Orthorhombic Zn3CdS3Se from first principles

Zn3CdS3Se was derived from Zn4S3Se (Amm2; itself made from ZnS by substitution) by replacing 25% of the Zn by Cd in an ordered pattern.

Method
The geometry is from PBE (our DFT code, 420 eV cutoff) under symmetry constraints. Single-point runs followed with the hybrid r2SCANh (VASP). Values from the machine-learned potential MACE-MPA-0 follow a separate relaxation.

Computing times, on virtual CPUs of a shared Intel Xeon (Granite Rapids) server
Method | k-points | One run
PBE (our DFT code) | 7×4×4 | 71 s on 1 CPU
r2SCAN (our DFT code) | 7×4×4 | 53 s on 1 CPU
r2SCANh (VASP) | 4×2×2 | not given
MACE-MPA-0 | n/a | under 1 s on 1 CPU
One run is the wall time to compute the 8-atom cell from scratch, at fixed geometry with those k-points, plus any analysis of its bands, orbitals and charges, which differs between methods.

The formation energy's elemental references include the S8 molecule.

Properties
Band gap (eV): PBE gives 1.01, r2SCANh gives 2.13
Formation energy (eV/atom): PBE gives −0.717, MACE-MPA-0 gives −0.714
Volume per atom (Å³): PBE gives 22.40, MACE-MPA-0 gives 22.49
Bulk modulus (GPa): PBE gives 60, MACE-MPA-0 gives 59

In PBE the gap is direct; the valence edge is mainly Se p and S p; the conduction edge is mainly Zn s and S s. The force field Stillinger-Weber disagrees on the bulk modulus, giving 80 GPa.

Stability
At 0 K, PBE finds no imaginary vibration at the zone centre, though local-orbital PBE+D3 in the program CP2K finds it unstable, with imaginary vibration at the zone centre (down to 92i cm⁻¹). Its PBE energy of mixing from Zn4S3Se and Cd4S3Se in the Amm2 structure is +33 meV/atom.

Structure
{"space_group": "Amm2 (No. 38)", "abc_angstrom": [3.963, 8.003, 11.298], "angles": [90, 90, 90], "sites": [["S", "4d", 0, 0.2362, 0.3694], ["S", "2b", 0.5, 0, 0.6264], ["Cd", "2a", 0, 0, 0.9901], ["Zn", "2a", 0, 0, 0.5012], ["Zn", "4e", 0.5, 0.2576, 0.253], ["Se", "2b", 0.5, 0, 0.1375]]}